Relaxed structures: CaPtGe

In CaPtGe, one Ca atom in 8 was replaced by Na, Sr or Ta. All runs used one cell of 24 atoms, in which the atoms and the lattice relaxed.

CaPtGe (P213), relaxed in PBEsol (GPAW):
{"group": "P2_13", "cell": {"a": 6.432}, "sites": [["Ca", "4a", 0.1235, 0.1235, 0.1235], ["Ge", "4a", 0.0728, 0.5728, 0.9272], ["Pt", "4a", 0.1793, 0.3207, 0.6793]]}

Na substituting for Ca in CaPtGe (P213), 1 in 8, relaxed in PBEsol (GPAW):
{"group": "R3", "cell": {"a": 9.104, "c": 22.311}, "sites": [["Ca", "3a", 0, 0, 0.5603], ["Ca", "9b", 0.0004, 0.2522, 0.3144], ["Ca", "9b", 0.0196, 0.2605, 0.813], ["Ge", "3a", 0, 0, 0.2136], ["Ge", "3a", 0, 0, 0.7136], ["Ge", "9b", 0.1145, 0.7317, 0.0971], ["Ge", "9b", 0.1207, 0.7388, 0.5948], ["Na", "3a", 0, 0, 0.0543], ["Pt", "3a", 0, 0, 0.4118], ["Pt", "3a", 0, 0, 0.9094], ["Pt", "9b", 0.0467, 0.5926, 0.8646], ["Pt", "9b", 0.0515, 0.6034, 0.3618]]}

Sr substituting for Ca in CaPtGe (P213), 1 in 8, relaxed in PBEsol (GPAW):
{"group": "R3", "cell": {"a": 9.162, "c": 22.199}, "sites": [["Ca", "3a", 0, 0, 0.5612], ["Ca", "9b", 0.003, 0.2518, 0.8129], ["Ca", "9b", 0.0062, 0.2524, 0.3127], ["Ge", "3a", 0, 0, 0.2143], ["Ge", "3a", 0, 0, 0.7147], ["Ge", "9b", 0.117, 0.7309, 0.0959], ["Ge", "9b", 0.1176, 0.7337, 0.5954], ["Pt", "3a", 0, 0, 0.4108], ["Pt", "3a", 0, 0, 0.9097], ["Pt", "9b", 0.0488, 0.5956, 0.8632], ["Pt", "9b", 0.0519, 0.5999, 0.3627], ["Sr", "3a", 0, 0, 0.0608]]}

Ta substituting for Ca in CaPtGe (P213), 1 in 8, relaxed in PBEsol (GPAW):
24
Lattice="6.7337 0.052 6.3979 0.2679 6.0444 6.1941 0.1437 -6.0525 6.197" pbc="T T T"
Pt 1.249 2.116 3.953
Ca 2.623 -0.859 4.07
Ge 0.642 3.69 5.635
Pt 1.797 -2.233 6.731
Ca 0.801 0.728 6.734
Ge 3.651 -0.697 7.103
Pt 2.269 4.299 7.286
Ta 1.767 -5.185 7.583
Pt 5.022 1.022 8.199
Ge 3.108 -3.012 8.665
Ca 6.052 -2.253 8.703
Ge 3.162 2.503 8.693
Ge 6.597 0.256 9.923
Ca 2.753 -0.421 10.18
Pt 1.674 2.332 10.577
Ca 3.933 -3.602 11.6
Pt 6.243 -1.554 11.655
Ca 4.575 2.39 11.687
Pt 5.722 5.435 11.686
Ge 6.592 -3.916 12.675
Ge 4.362 -0.484 12.774
Pt 4.864 1.121 14.52
Ca 6.191 -1.989 15.029
Ge 6.613 0.892 16.148
